Hf3Ta2CrN6 (P3m1)

Hf3Ta2CrN6 was derived from Hf3Ta2NbN6 (P3m1; itself made from HfN by substitution) by replacing Nb by W, then replacing W by Cr.

PBEsol: plane-wave DFT (VASP), gave the structure
HSE06: hybrid DFT (VASP), at the PBEsol geometry
MACE-MPA-0: machine-learned potential, relaxed for itself

Computing times, on virtual CPUs of a shared Intel Xeon server
Method | k-points | One run
PBEsol (VASP) | 12×12×2 | not given
sX-LDA (VASP) | 7×7×1 | not given
HSE06 (VASP) | 12×12×2 | not given
MACE-MPA-0 | n/a | under 1 s on 1 CPU
PBEsol+DMFT (w2dynamics) | 16×16×2 | 10 min on 8 CPUs
One run is the wall time to compute the 12-atom cell from scratch, at fixed geometry with those k-points, plus any analysis of its bands, orbitals and charges, which differs between methods. HSE06 (VASP) takes its exact exchange from every second k-point along each axis. DMFT's k-points and times are for primitive cells, which can have fewer atoms, and one run covers its bands and all the iterations of its loop.

A machine-learned potential finds that this structure, once disturbed, distorts and gains at least 48 meV per atom. HSE06 tends to make a metal's bands too wide and its moments too large, so a GGA is often nearer to measurement. The density of states is a broadened average over interpolated bands, and can be 20% or more from the value at the Fermi level itself. The spins were started parallel, and another order may lie lower.

The crystal is trigonal (P3m1). Its primitive cell in fractional coordinates:
a, b, c = 3.02, 3.02, 16.07 Å; α, β, γ = 90°, 90°, 120°
N 0.3333 0.6667 0.9927
N 0.3333 0.6667 0.1636
N 0.3333 0.6667 0.3309
N 0.3333 0.6667 0.499
N 0.3333 0.6667 0.6722
N 0.3333 0.6667 0.8413
Cr 0 0 0.9175
Hf 0.6667 0.3333 0.0732
Hf 0 0 0.5895
Hf 0.6667 0.3333 0.7579
Ta 0 0 0.245
Ta 0.6667 0.3333 0.4171

Property | PBEsol | HSE06 | MACE-MPA-0
Formation energy (eV/atom) | −1.399 | n/a | −1.279
Spin moment per atom (μB) | 0.18 | 0.19 | n/a
Volume per atom (Å³) | 10.58 | n/a | 10.70
Bulk modulus (GPa) | n/a | n/a | 289
Density of states within 0.4 eV of E_F (states/eV per atom) | 0.35 | 0.12 | n/a

It has no band gap in PBEsol, and the states at the Fermi level are mainly Cr d and Hf d. It has none in HSE06 either. Dynamical mean-field theory (PBEsol+DMFT in w2dynamics; U = 5.7 eV and J = 0.7 eV on Cr d; a static U of 6 eV on N p) describes the paramagnet at 600 K. Such results depend on U and J, and some true Mott insulators stay metals. The paramagnet is a bad metal, in which d electrons of Cr scatter too strongly to form quasiparticles, so it has no mass enhancement. It has unscreened d moments of up to 2.5 μB.

At 0 K, MACE-MPA-0 finds no imaginary vibration in a supercell of 48 atoms.